Relaxed structures: ZrTa3Pt2Ge4

A uniaxial stress strained ZrTa3Pt2Ge4 along [001]. Positive strain is tensile. Indices refer to the conventional cell of the ordered crystal (Cm). The atoms and the rest of the lattice relaxed, so that the only stress is the imposed one.

ZrTa3Pt2Ge4 (Cm), -1% uniaxial strain along [001], relaxed in r2SCAN:
{"group": "Cm", "cell": {"a": 10.541, "b": 3.731, "c": 9.632, "beta": 117.52}, "sites": [["Ge", "2a", 0.0412, 0.5, 0.3927], ["Ge", "2a", 0.1353, 0.5, 0.0533], ["Ge", "2a", 0.3691, 0, 0.9486], ["Ge", "2a", 0.454, 0, 0.6014], ["Pt", "2a", 0.1948, 0.5, 0.833], ["Pt", "2a", 0.3088, 0, 0.1706], ["Ta", "2a", 0.0447, 0, 0.1945], ["Ta", "2a", 0.2909, 0.5, 0.3859], ["Ta", "2a", 0.4652, 0.5, 0.8112], ["Zr", "2a", 0.196, 0, 0.6088]]}

ZrTa3Pt2Ge4 (Cm), -1% uniaxial strain along [001], relaxed in PBEsol:
{"group": "Cm", "cell": {"a": 10.361, "b": 3.753, "c": 9.556, "beta": 117.14}, "sites": [["Ge", "2a", 0.0464, 0.5, 0.3984], ["Ge", "2a", 0.1326, 0.5, 0.0535], ["Ge", "2a", 0.3639, 0, 0.9445], ["Ge", "2a", 0.4566, 0, 0.6071], ["Pt", "2a", 0.193, 0.5, 0.8293], ["Pt", "2a", 0.3038, 0, 0.1664], ["Ta", "2a", 0.0323, 0, 0.1885], ["Ta", "2a", 0.204, 0, 0.6122], ["Ta", "2a", 0.4608, 0.5, 0.8079], ["Zr", "2a", 0.3066, 0.5, 0.3922]]}

ZrTa3Pt2Ge4 (Cm), -1% uniaxial strain along [001], relaxed in HSE06:
{"group": "Cm", "cell": {"a": 10.445, "b": 3.769, "c": 9.559, "beta": 117.64}, "sites": [["Ge", "2a", 0.0402, 0.5, 0.3917], ["Ge", "2a", 0.1356, 0.5, 0.0559], ["Ge", "2a", 0.3679, 0, 0.9454], ["Ge", "2a", 0.4557, 0, 0.6029], ["Pt", "2a", 0.1977, 0.5, 0.8357], ["Pt", "2a", 0.3057, 0, 0.1675], ["Ta", "2a", 0.0396, 0, 0.1918], ["Ta", "2a", 0.2927, 0.5, 0.3877], ["Ta", "2a", 0.4695, 0.5, 0.8139], ["Zr", "2a", 0.1954, 0, 0.6075]]}

ZrTa3Pt2Ge4 (Cm), -0.5% uniaxial strain along [001], relaxed in r2SCAN:
{"group": "Cm", "cell": {"a": 10.56, "b": 3.714, "c": 9.681, "beta": 117.61}, "sites": [["Ge", "2a", 0.0414, 0.5, 0.393], ["Ge", "2a", 0.1353, 0.5, 0.0525], ["Ge", "2a", 0.3692, 0, 0.9494], ["Ge", "2a", 0.4537, 0, 0.6011], ["Pt", "2a", 0.1939, 0.5, 0.8325], ["Pt", "2a", 0.3097, 0, 0.171], ["Ta", "2a", 0.0461, 0, 0.1953], ["Ta", "2a", 0.2905, 0.5, 0.3852], ["Ta", "2a", 0.4639, 0.5, 0.8104], ["Zr", "2a", 0.1962, 0, 0.6095]]}

ZrTa3Pt2Ge4 (Cm), -0.5% uniaxial strain along [001], relaxed in PBEsol:
{"group": "Cm", "cell": {"a": 10.392, "b": 3.73, "c": 9.604, "beta": 117.23}, "sites": [["Ge", "2a", 0.0468, 0.5, 0.3988], ["Ge", "2a", 0.1322, 0.5, 0.0523], ["Ge", "2a", 0.364, 0, 0.9457], ["Ge", "2a", 0.4567, 0, 0.6066], ["Pt", "2a", 0.1918, 0.5, 0.8288], ["Pt", "2a", 0.3048, 0, 0.1671], ["Ta", "2a", 0.0339, 0, 0.1893], ["Ta", "2a", 0.2051, 0, 0.6132], ["Ta", "2a", 0.4585, 0.5, 0.8066], ["Zr", "2a", 0.3061, 0.5, 0.3914]]}

ZrTa3Pt2Ge4 (Cm), -0.5% uniaxial strain along [001], relaxed in HSE06:
{"group": "Cm", "cell": {"a": 10.467, "b": 3.753, "c": 9.607, "beta": 117.77}, "sites": [["Ge", "2a", 0.0403, 0.5, 0.3921], ["Ge", "2a", 0.1355, 0.5, 0.055], ["Ge", "2a", 0.3681, 0, 0.9462], ["Ge", "2a", 0.4553, 0, 0.6025], ["Pt", "2a", 0.1969, 0.5, 0.8353], ["Pt", "2a", 0.3065, 0, 0.1677], ["Ta", "2a", 0.0413, 0, 0.1929], ["Ta", "2a", 0.2921, 0.5, 0.3868], ["Ta", "2a", 0.4684, 0.5, 0.8132], ["Zr", "2a", 0.1956, 0, 0.6083]]}

ZrTa3Pt2Ge4 (Cm), +0.5% uniaxial strain along [001], relaxed in r2SCAN:
{"group": "Cm", "cell": {"a": 10.594, "b": 3.681, "c": 9.779, "beta": 117.79}, "sites": [["Ge", "2a", 0.0418, 0.5, 0.3936], ["Ge", "2a", 0.1352, 0.5, 0.0511], ["Ge", "2a", 0.3694, 0, 0.9509], ["Ge", "2a", 0.4531, 0, 0.6005], ["Pt", "2a", 0.1923, 0.5, 0.8319], ["Pt", "2a", 0.3112, 0, 0.1716], ["Ta", "2a", 0.0485, 0, 0.1967], ["Ta", "2a", 0.2901, 0.5, 0.3839], ["Ta", "2a", 0.4616, 0.5, 0.809], ["Zr", "2a", 0.1966, 0, 0.6108]]}

ZrTa3Pt2Ge4 (Cm), +0.5% uniaxial strain along [001], relaxed in PBEsol:
{"group": "Cm", "cell": {"a": 10.448, "b": 3.686, "c": 9.701, "beta": 117.36}, "sites": [["Ge", "2a", 0.0474, 0.5, 0.3997], ["Ge", "2a", 0.1317, 0.5, 0.0502], ["Ge", "2a", 0.3642, 0, 0.9479], ["Ge", "2a", 0.4567, 0, 0.6058], ["Pt", "2a", 0.1897, 0.5, 0.8278], ["Pt", "2a", 0.3069, 0, 0.1684], ["Ta", "2a", 0.0369, 0, 0.1911], ["Ta", "2a", 0.2068, 0, 0.6149], ["Ta", "2a", 0.4546, 0.5, 0.8044], ["Zr", "2a", 0.3052, 0.5, 0.3899]]}

ZrTa3Pt2Ge4 (Cm), +0.5% uniaxial strain along [001], relaxed in HSE06:
{"group": "Cm", "cell": {"a": 10.506, "b": 3.718, "c": 9.704, "beta": 117.95}, "sites": [["Ge", "2a", 0.0405, 0.5, 0.3929], ["Ge", "2a", 0.1355, 0.5, 0.0534], ["Ge", "2a", 0.3686, 0, 0.948], ["Ge", "2a", 0.4546, 0, 0.6018], ["Pt", "2a", 0.1952, 0.5, 0.8344], ["Pt", "2a", 0.3083, 0, 0.1684], ["Ta", "2a", 0.0445, 0, 0.1948], ["Ta", "2a", 0.2911, 0.5, 0.3851], ["Ta", "2a", 0.4659, 0.5, 0.8116], ["Zr", "2a", 0.1958, 0, 0.6096]]}

ZrTa3Pt2Ge4 (Cm), +1% uniaxial strain along [001], relaxed in r2SCAN:
{"group": "Cm", "cell": {"a": 10.606, "b": 3.668, "c": 9.827, "beta": 117.88}, "sites": [["Ge", "2a", 0.0422, 0.5, 0.3938], ["Ge", "2a", 0.1352, 0.5, 0.0506], ["Ge", "2a", 0.3695, 0, 0.9515], ["Ge", "2a", 0.4528, 0, 0.6002], ["Pt", "2a", 0.1914, 0.5, 0.8316], ["Pt", "2a", 0.312, 0, 0.1719], ["Ta", "2a", 0.0496, 0, 0.1972], ["Ta", "2a", 0.2901, 0.5, 0.3834], ["Ta", "2a", 0.4606, 0.5, 0.8084], ["Zr", "2a", 0.1966, 0, 0.6114]]}

ZrTa3Pt2Ge4 (Cm), +1% uniaxial strain along [001], relaxed in PBEsol:
{"group": "Cm", "cell": {"a": 10.47, "b": 3.667, "c": 9.749, "beta": 117.42}, "sites": [["Ge", "2a", 0.0477, 0.5, 0.4], ["Ge", "2a", 0.1315, 0.5, 0.0493], ["Ge", "2a", 0.3642, 0, 0.9487], ["Ge", "2a", 0.4565, 0, 0.6054], ["Pt", "2a", 0.1887, 0.5, 0.8274], ["Pt", "2a", 0.3079, 0, 0.1689], ["Ta", "2a", 0.0383, 0, 0.1919], ["Ta", "2a", 0.2071, 0, 0.6155], ["Ta", "2a", 0.4531, 0.5, 0.8037], ["Zr", "2a", 0.305, 0.5, 0.3892]]}

ZrTa3Pt2Ge4 (Cm), +1% uniaxial strain along [001], relaxed in HSE06:
{"group": "Cm", "cell": {"a": 10.528, "b": 3.701, "c": 9.752, "beta": 118.04}, "sites": [["Ge", "2a", 0.0406, 0.5, 0.3932], ["Ge", "2a", 0.1354, 0.5, 0.0525], ["Ge", "2a", 0.3688, 0, 0.9488], ["Ge", "2a", 0.4543, 0, 0.6015], ["Pt", "2a", 0.1944, 0.5, 0.834], ["Pt", "2a", 0.3091, 0, 0.1688], ["Ta", "2a", 0.046, 0, 0.1958], ["Ta", "2a", 0.2907, 0.5, 0.3844], ["Ta", "2a", 0.4645, 0.5, 0.8106], ["Zr", "2a", 0.1961, 0, 0.6103]]}

ZrTa3Pt2Ge4 (Cm), +1% uniaxial strain along [001], other dimensions held, relaxed in r2SCAN:
{"group": "Cm", "cell": {"a": 10.601, "b": 3.696, "c": 9.827, "beta": 117.93}, "sites": [["Ge", "2a", 0.0424, 0.5, 0.3935], ["Ge", "2a", 0.1356, 0.5, 0.0512], ["Ge", "2a", 0.369, 0, 0.9508], ["Ge", "2a", 0.4526, 0, 0.6005], ["Pt", "2a", 0.1919, 0.5, 0.8318], ["Pt", "2a", 0.3116, 0, 0.1716], ["Ta", "2a", 0.0491, 0, 0.1971], ["Ta", "2a", 0.2905, 0.5, 0.3834], ["Ta", "2a", 0.4614, 0.5, 0.809], ["Zr", "2a", 0.196, 0, 0.6112]]}

ZrTa3Pt2Ge4 (Cm), +1% uniaxial strain along [001], other dimensions held, relaxed in PBEsol:
{"group": "Cm", "cell": {"a": 10.447, "b": 3.707, "c": 9.749, "beta": 117.53}, "sites": [["Ge", "2a", 0.0479, 0.5, 0.3997], ["Ge", "2a", 0.1322, 0.5, 0.0504], ["Ge", "2a", 0.3637, 0, 0.9476], ["Ge", "2a", 0.4561, 0, 0.6058], ["Pt", "2a", 0.1896, 0.5, 0.8279], ["Pt", "2a", 0.3071, 0, 0.1684], ["Ta", "2a", 0.0369, 0, 0.191], ["Ta", "2a", 0.2062, 0, 0.6154], ["Ta", "2a", 0.4544, 0.5, 0.8042], ["Zr", "2a", 0.306, 0.5, 0.3896]]}

ZrTa3Pt2Ge4 (Cm), +1% uniaxial strain along [001], other dimensions held, relaxed in HSE06:
{"group": "Cm", "cell": {"a": 10.511, "b": 3.736, "c": 9.752, "beta": 118.12}, "sites": [["Ge", "2a", 0.0409, 0.5, 0.3929], ["Ge", "2a", 0.1359, 0.5, 0.0535], ["Ge", "2a", 0.3682, 0, 0.9478], ["Ge", "2a", 0.4541, 0, 0.6018], ["Pt", "2a", 0.1951, 0.5, 0.8344], ["Pt", "2a", 0.3084, 0, 0.1682], ["Ta", "2a", 0.0448, 0, 0.1951], ["Ta", "2a", 0.2914, 0.5, 0.3846], ["Ta", "2a", 0.4659, 0.5, 0.8118], ["Zr", "2a", 0.1954, 0, 0.6099]]}
